Relaxed structures: Hf4Cr2CN5

One point defect at a time was put into Hf4Cr2CN5: N vacancy (next to 6 Cr); C interstitial. The perfect cell has 48 atoms. Its lattice was held, and the atoms relaxed.

Hf4Cr2CN5 (P-3m1), spin-polarized, relaxed in PBEsol:
{"group": "P-3m1", "cell": {"a": 3.147, "c": 14.813}, "sites": [["C", "1a", 0, 0, 0], ["Cr", "2d", "1/3", "2/3", 0.4239], ["Hf", "2c", 0, 0, 0.2708], ["Hf", "2d", "1/3", "2/3", 0.9123], ["N", "1b", 0, 0, 0.5], ["N", "2d", "1/3", "2/3", 0.182], ["N", "2d", "1/3", "2/3", 0.6457]]}

A neutral N vacancy (next to 6 Cr) in Hf4Cr2CN5 (P-3m1), 48-atom cell, spin-polarized, relaxed in PBEsol:
{"group": "P-3m1", "cell": {"a": 6.294, "c": 14.813}, "sites": [["C", "1a", 0, 0, 0], ["C", "3e", 0, 0.5, 0], ["Cr", "2d", "1/3", "2/3", 0.4253], ["Cr", "6i", 0.1733, 0.3465, 0.577], ["Hf", "2c", 0, 0, 0.2739], ["Hf", "2d", "1/3", "2/3", 0.9121], ["Hf", "6i", 0.0015, 0.5008, 0.2721], ["Hf", "6i", 0.1666, 0.3332, 0.0881], ["N", "2d", "1/3", "2/3", 0.1825], ["N", "2d", "1/3", "2/3", 0.6435], ["N", "3f", 0, 0.5, 0.5], ["N", "6i", 0.1648, 0.3296, 0.3575], ["N", "6i", 0.1663, 0.3326, 0.8171]]}

A neutral C interstitial in Hf4Cr2CN5 (P-3m1), 48-atom cell, spin-polarized, relaxed in PBEsol:
49
Lattice="3.1468 -5.4504 0 3.1468 5.4504 0 0 0 14.8134" pbc="T T T"
Hf 3.147 -1.818 1.266
Hf 1.575 0.902 1.265
Hf 4.719 0.902 1.265
Hf 3.147 3.632 1.262
N 3.147 -3.673 2.637
N 1.584 -0.951 2.641
N 4.71 -0.951 2.641
N 3.147 1.767 2.644
Hf 1.573 2.639 3.943
Hf 4.721 2.639 3.943
Hf 3.147 5.385 3.92
Hf 3.147 -0.065 3.988
N 3.147 -1.939 5.113
N 3.147 3.561 5.117
N 1.57 0.832 5.182
N 4.724 0.832 5.182
Cr 1.515 -1.001 6.13
Cr 4.779 -1.001 6.13
Cr 3.147 -3.693 6.24
Cr 3.147 2.275 6.631
N 3.147 -0.576 7.097
N 3.147 5.408 7.284
N 1.651 -2.658 7.397
N 4.643 -2.658 7.397
C 3.147 0.649 7.513
Cr 3.147 3.881 8.517
Cr 3.147 -1.823 8.581
Cr 1.579 1.205 8.608
Cr 4.715 1.205 8.608
N 1.581 -0.781 9.532
N 4.712 -0.781 9.532
N 3.147 2.004 9.621
N 3.147 -3.538 9.675
Hf 3.147 -5.339 10.813
Hf 1.575 -2.617 10.841
Hf 4.718 -2.617 10.841
Hf 3.147 0.109 10.776
N 3.147 -1.73 12.124
N 1.581 0.97 12.119
N 4.713 0.97 12.119
N 3.147 3.71 12.136
Hf 3.147 -3.605 13.504
Hf 1.575 -0.874 13.5
Hf 4.719 -0.874 13.5
Hf 3.147 1.845 13.5
C 3.147 -5.437 14.789
C 1.573 -2.711 14.788
C 4.721 -2.711 14.788
C 3.147 0.014 14.789
